Relaxed structures: ZrS2

Hydrostatic pressure was applied to ZrS2. The atoms and the lattice relaxed at each pressure.

ZrS2 (R-3m), relaxed in rev-vdW-DF2 (Quantum ESPRESSO):
{"group": "R-3m", "cell": {"a": 3.662, "c": 17.925}, "sites": [["S", "6c", 0, 0, 0.2522], ["Zr", "3a", 0, 0, 0]]}

ZrS2 (R-3m), relaxed in HSE06+D3(BJ) (VASP):
{"group": "R-3m", "cell": {"a": 3.627, "c": 17.272}, "sites": [["S", "6c", 0, 0, 0.2499], ["Zr", "3a", 0, 0, 0]]}

ZrS2 (R-3m), relaxed in vdW-DF-C09 (SIESTA):
{"group": "R-3m", "cell": {"a": 3.635, "c": 17.579}, "sites": [["S", "6c", 0, 0, 0.2502], ["Zr", "3a", 0, 0, 0]]}

ZrS2 (R-3m), at 0.5 GPa, relaxed in r2SCAN+D3(BJ) (VASP):
{"group": "R-3m", "cell": {"a": 3.666, "c": 17.676}, "sites": [["S", "6c", 0, 0, 0.2519], ["Zr", "3a", 0, 0, 0]]}

ZrS2 (R-3m), at 0.5 GPa, relaxed in rev-vdW-DF2 (Quantum ESPRESSO):
{"group": "R-3m", "cell": {"a": 3.653, "c": 17.707}, "sites": [["S", "6c", 0, 0, 0.2511], ["Zr", "3a", 0, 0, 0]]}

ZrS2 (R-3m), at 0.5 GPa, relaxed in HSE06+D3(BJ) (VASP):
{"group": "R-3m", "cell": {"a": 3.62, "c": 17.136}, "sites": [["S", "6c", 0, 0, 0.2492], ["Zr", "3a", 0, 0, 0]]}

ZrS2 (R-3m), at 0.5 GPa, relaxed in vdW-DF-C09 (SIESTA):
{"group": "R-3m", "cell": {"a": 3.628, "c": 17.412}, "sites": [["S", "6c", 0, 0, 0.2493], ["Zr", "3a", 0, 0, 0]]}

ZrS2 (R-3m), at 1 GPa, relaxed in r2SCAN+D3(BJ) (VASP):
{"group": "R-3m", "cell": {"a": 3.659, "c": 17.506}, "sites": [["S", "6c", 0, 0, 0.2511], ["Zr", "3a", 0, 0, 0]]}

ZrS2 (R-3m), at 1 GPa, relaxed in rev-vdW-DF2 (Quantum ESPRESSO):
{"group": "R-3m", "cell": {"a": 3.646, "c": 17.537}, "sites": [["S", "6c", 0, 0, 0.2502], ["Zr", "3a", 0, 0, 0]]}

ZrS2 (R-3m), at 1 GPa, relaxed in HSE06+D3(BJ) (VASP):
{"group": "R-3m", "cell": {"a": 3.613, "c": 17.014}, "sites": [["S", "6c", 0, 0, 0.2486], ["Zr", "3a", 0, 0, 0]]}

ZrS2 (R-3m), at 1 GPa, relaxed in vdW-DF-C09 (SIESTA):
{"group": "R-3m", "cell": {"a": 3.621, "c": 17.271}, "sites": [["S", "6c", 0, 0, 0.2486], ["Zr", "3a", 0, 0, 0]]}

ZrS2 (R-3m), at 1.5 GPa, relaxed in r2SCAN+D3(BJ) (VASP):
{"group": "R-3m", "cell": {"a": 3.652, "c": 17.365}, "sites": [["S", "6c", 0, 0, 0.2504], ["Zr", "3a", 0, 0, 0]]}

ZrS2 (R-3m), at 1.5 GPa, relaxed in rev-vdW-DF2 (Quantum ESPRESSO):
{"group": "R-3m", "cell": {"a": 3.638, "c": 17.384}, "sites": [["S", "6c", 0, 0, 0.2494], ["Zr", "3a", 0, 0, 0]]}

ZrS2 (R-3m), at 1.5 GPa, relaxed in r2SCAN+rVV10 (VASP):
{"group": "R-3m", "cell": {"a": 3.656, "c": 17.42}, "sites": [["S", "6c", 0, 0, 0.2505], ["Zr", "3a", 0, 0, 0]]}

ZrS2 (R-3m), at 1.5 GPa, relaxed in HSE06+D3(BJ) (VASP):
{"group": "R-3m", "cell": {"a": 3.606, "c": 16.912}, "sites": [["S", "6c", 0, 0, 0.248], ["Zr", "3a", 0, 0, 0]]}

ZrS2 (R-3m), at 1.5 GPa, relaxed in vdW-DF-C09 (SIESTA):
{"group": "R-3m", "cell": {"a": 3.614, "c": 17.157}, "sites": [["S", "6c", 0, 0, 0.248], ["Zr", "3a", 0, 0, 0]]}

ZrS2 (R-3m), at 2 GPa, relaxed in r2SCAN+D3(BJ) (VASP):
{"group": "R-3m", "cell": {"a": 3.645, "c": 17.242}, "sites": [["S", "6c", 0, 0, 0.2497], ["Zr", "3a", 0, 0, 0]]}

ZrS2 (R-3m), at 2 GPa, relaxed in rev-vdW-DF2 (Quantum ESPRESSO):
{"group": "R-3m", "cell": {"a": 3.631, "c": 17.259}, "sites": [["S", "6c", 0, 0, 0.2488], ["Zr", "3a", 0, 0, 0]]}

ZrS2 (R-3m), at 2 GPa, relaxed in HSE06+D3(BJ) (VASP):
{"group": "R-3m", "cell": {"a": 3.599, "c": 16.816}, "sites": [["S", "6c", 0, 0, 0.2475], ["Zr", "3a", 0, 0, 0]]}

ZrS2 (R-3m), at 2 GPa, relaxed in vdW-DF-C09 (SIESTA):
{"group": "R-3m", "cell": {"a": 3.607, "c": 17.046}, "sites": [["S", "6c", 0, 0, 0.2473], ["Zr", "3a", 0, 0, 0]]}
